Relaxed structures: SrCaIr3Rh

The Ca and Sr atoms of SrCaIr3Rh were arranged in different patterns on the sites that they share. All patterns used one cell of 12 atoms with 4 of these sites, and the atoms and the lattice relaxed.

SrCaIr3Rh (R-3m), R-3m order with 75% unlike pairs, relaxed in PBEsol (VASP):
{"group": "R-3m", "cell": {"a": 5.308, "c": 26.605}, "sites": [["Ca", "6c", 0, 0, 0.4385], ["Ir", "9d", 0, 0.5, 0.5], ["Ir", "9e", 0, 0.5, 0], ["Rh", "6c", 0, 0, 0.2497], ["Sr", "6c", 0, 0, 0.0628]]}

SrCaIr3Rh (R-3m), R-3m order with 25% unlike pairs, relaxed in r2SCAN (VASP):
{"group": "R-3m", "cell": {"a": 5.344, "c": 26.858}, "sites": [["Ca", "6c", 0, 0, 0.1876], ["Ir", "18h", 0.0023, 0.5011, 0.7524], ["Rh", "3a", 0, 0, 0], ["Rh", "3b", 0, 0, 0.5], ["Sr", "6c", 0, 0, 0.3121]]}

SrCaIr3Rh (R-3m), R-3m order with 25% unlike pairs, relaxed in PBEsol (VASP):
{"group": "R-3m", "cell": {"a": 5.307, "c": 26.593}, "sites": [["Ca", "6c", 0, 0, 0.1875], ["Ir", "18h", 0.0023, 0.5012, 0.7522], ["Rh", "3a", 0, 0, 0], ["Rh", "3b", 0, 0, 0.5], ["Sr", "6c", 0, 0, 0.3122]]}
